Relaxed structures: Pd3Pb2Se2

In Pd3Pb2Se2, one Pb atom in 8 (6-fold site) was replaced by Ge, Sn or Sb. All runs used one cell of 28 atoms, in which the atoms and the lattice relaxed.

Pd3Pb2Se2 (R-3m), relaxed in r2SCAN:
{"group": "R-3m", "cell": {"a": 6.009, "c": 14.621}, "sites": [["Pb", "3a", 0, 0, 0], ["Pb", "3b", 0, 0, 0.5], ["Pd", "9d", 0, 0.5, 0.5], ["Se", "6c", 0, 0, 0.2862]]}

Pd3Pb2Se2 (R-3m), relaxed in PBEsol:
{"group": "R-3m", "cell": {"a": 5.901, "c": 14.565}, "sites": [["Pb", "3a", 0, 0, 0], ["Pb", "3b", 0, 0, 0.5], ["Pd", "9d", 0, 0.5, 0.5], ["Se", "6c", 0, 0, 0.2878]]}

Pd3Pb2Se2 (R-3m), relaxed in r2SCAN+SOC:
{"group": "R-3m", "cell": {"a": 5.998, "c": 14.627}, "sites": [["Pb", "3a", 0, 0, 0], ["Pb", "3b", 0, 0, 0.5], ["Pd", "9d", 0, 0.5, 0.5], ["Se", "6c", 0, 0, 0.2863]]}

Ge substituting for Pb (6-fold site) in Pd3Pb2Se2 (R-3m), 1 in 8, relaxed in r2SCAN:
{"group": "R-3m", "cell": {"a": 12.022, "c": 14.425}, "sites": [["Ge", "3a", 0, 0, 0], ["Pb", "3b", 0, 0, 0.5], ["Pb", "9d", 0, 0.5, 0.5], ["Pb", "9e", 0, 0.5, 0], ["Pd", "18g", 0, 0.2501, 0.5], ["Pd", "18h", 0.0798, 0.1596, 0.1479], ["Se", "6c", 0, 0, 0.2776], ["Se", "18h", 0.0081, 0.5041, 0.2897]]}

Ge substituting for Pb (6-fold site) in Pd3Pb2Se2 (R-3m), 1 in 8, relaxed in PBEsol:
{"group": "R-3m", "cell": {"a": 11.804, "c": 14.373}, "sites": [["Ge", "3a", 0, 0, 0], ["Pb", "3b", 0, 0, 0.5], ["Pb", "9d", 0, 0.5, 0.5], ["Pb", "9e", 0, 0.5, 0], ["Pd", "18g", 0, 0.2508, 0.5], ["Pd", "18h", 0.0805, 0.1611, 0.15], ["Se", "6c", 0, 0, 0.2797], ["Se", "18h", 0.0079, 0.504, 0.2913]]}

Ge substituting for Pb (6-fold site) in Pd3Pb2Se2 (R-3m), 1 in 8, relaxed in r2SCAN+SOC:
{"group": "R-3m", "cell": {"a": 12.004, "c": 14.43}, "sites": [["Ge", "3a", 0, 0, 0], ["Pb", "3b", 0, 0, 0.5], ["Pb", "9d", 0, 0.5, 0.5], ["Pb", "9e", 0, 0.5, 0], ["Pd", "18g", 0, 0.25, 0.5], ["Pd", "18h", 0.0799, 0.1597, 0.1485], ["Se", "6c", 0, 0, 0.2779], ["Se", "18h", 0.0075, 0.5038, 0.2898]]}

Sn substituting for Pb (6-fold site) in Pd3Pb2Se2 (R-3m), 1 in 8, relaxed in r2SCAN:
{"group": "R-3m", "cell": {"a": 12.045, "c": 14.487}, "sites": [["Pb", "3b", 0, 0, 0.5], ["Pb", "9d", 0, 0.5, 0.5], ["Pb", "9e", 0, 0.5, 0], ["Pd", "18g", 0, 0.2501, 0.5], ["Pd", "18h", 0.0815, 0.163, 0.1572], ["Se", "6c", 0, 0, 0.2822], ["Se", "18h", 0.0046, 0.5023, 0.2879], ["Sn", "3a", 0, 0, 0]]}

Sn substituting for Pb (6-fold site) in Pd3Pb2Se2 (R-3m), 1 in 8, relaxed in PBEsol:
{"group": "R-3m", "cell": {"a": 11.822, "c": 14.449}, "sites": [["Pb", "3b", 0, 0, 0.5], ["Pb", "9d", 0, 0.5, 0.5], ["Pb", "9e", 0, 0.5, 0], ["Pd", "18g", 0, 0.2504, 0.5], ["Pd", "18h", 0.0819, 0.1639, 0.1584], ["Se", "6c", 0, 0, 0.284], ["Se", "18h", 0.0046, 0.5023, 0.2895], ["Sn", "3a", 0, 0, 0]]}

Sn substituting for Pb (6-fold site) in Pd3Pb2Se2 (R-3m), 1 in 8, relaxed in r2SCAN+SOC:
{"group": "R-3m", "cell": {"a": 12.021, "c": 14.501}, "sites": [["Pb", "3b", 0, 0, 0.5], ["Pb", "9d", 0, 0.5, 0.5], ["Pb", "9e", 0, 0.5, 0], ["Pd", "18g", 0, 0.25, 0.5], ["Pd", "18h", 0.0815, 0.163, 0.1576], ["Se", "6c", 0, 0, 0.2825], ["Se", "18h", 0.0041, 0.5021, 0.2879], ["Sn", "3a", 0, 0, 0]]}

Sb substituting for Pb (6-fold site) in Pd3Pb2Se2 (R-3m), 1 in 8, relaxed in r2SCAN:
{"group": "R-3m", "cell": {"a": 12.084, "c": 14.442}, "sites": [["Pb", "3b", 0, 0, 0.5], ["Pb", "9d", 0, 0.5, 0.5], ["Pb", "9e", 0, 0.5, 0], ["Pd", "18g", 0, 0.2497, 0.5], ["Pd", "18h", 0.0818, 0.1635, 0.1531], ["Sb", "3a", 0, 0, 0], ["Se", "6c", 0, 0, 0.2797], ["Se", "18h", 0.0075, 0.5038, 0.2885]]}

Sb substituting for Pb (6-fold site) in Pd3Pb2Se2 (R-3m), 1 in 8, relaxed in PBEsol:
{"group": "R-3m", "cell": {"a": 11.845, "c": 14.413}, "sites": [["Pb", "3b", 0, 0, 0.5], ["Pb", "9d", 0, 0.5, 0.5], ["Pb", "9e", 0, 0.5, 0], ["Pd", "18g", 0, 0.2502, 0.5], ["Pd", "18h", 0.0821, 0.1643, 0.1556], ["Sb", "3a", 0, 0, 0], ["Se", "6c", 0, 0, 0.2825], ["Se", "18h", 0.0066, 0.5033, 0.29]]}

Sb substituting for Pb (6-fold site) in Pd3Pb2Se2 (R-3m), 1 in 8, relaxed in r2SCAN+SOC:
{"group": "R-3m", "cell": {"a": 12.064, "c": 14.453}, "sites": [["Pb", "3b", 0, 0, 0.5], ["Pb", "9d", 0, 0.5, 0.5], ["Pb", "9e", 0, 0.5, 0], ["Pd", "18g", 0, 0.2497, 0.5], ["Pd", "18h", 0.0817, 0.1634, 0.1537], ["Sb", "3a", 0, 0, 0], ["Se", "6c", 0, 0, 0.2802], ["Se", "18h", 0.0069, 0.5035, 0.2884]]}
